Relaxed structures: Ti

The outermost plane of Ti on both faces of a (0001) film of Ti was replaced by Nb, In or Ta. The film has 5 atoms in its cell. They relaxed, at the in-plane lattice that an earlier step gave it.

A (0001) film of Ti, about 12 Å thick, with Nb for the outermost Ti, relaxed in PBEsol (VASP):
5
Lattice="2.9005 0 0 -1.4503 2.5119 0 0 0 21.9554" pbc="T T F"
Nb 0 1.675 6.321
Ti 1.45 0.837 8.66
Ti 0 1.675 10.978
Ti 1.45 0.837 13.296
Nb 0 1.675 15.634

A (0001) film of Ti, about 12 Å thick, with In for the outermost Ti, relaxed in PBEsol (VASP):
5
Lattice="2.9005 0 0 -1.4503 2.5119 0 0 0 21.9554" pbc="T T F"
In 0 1.675 6.195
Ti 1.45 0.837 8.741
Ti 0 1.675 10.978
Ti 1.45 0.837 13.214
In 0 1.675 15.76
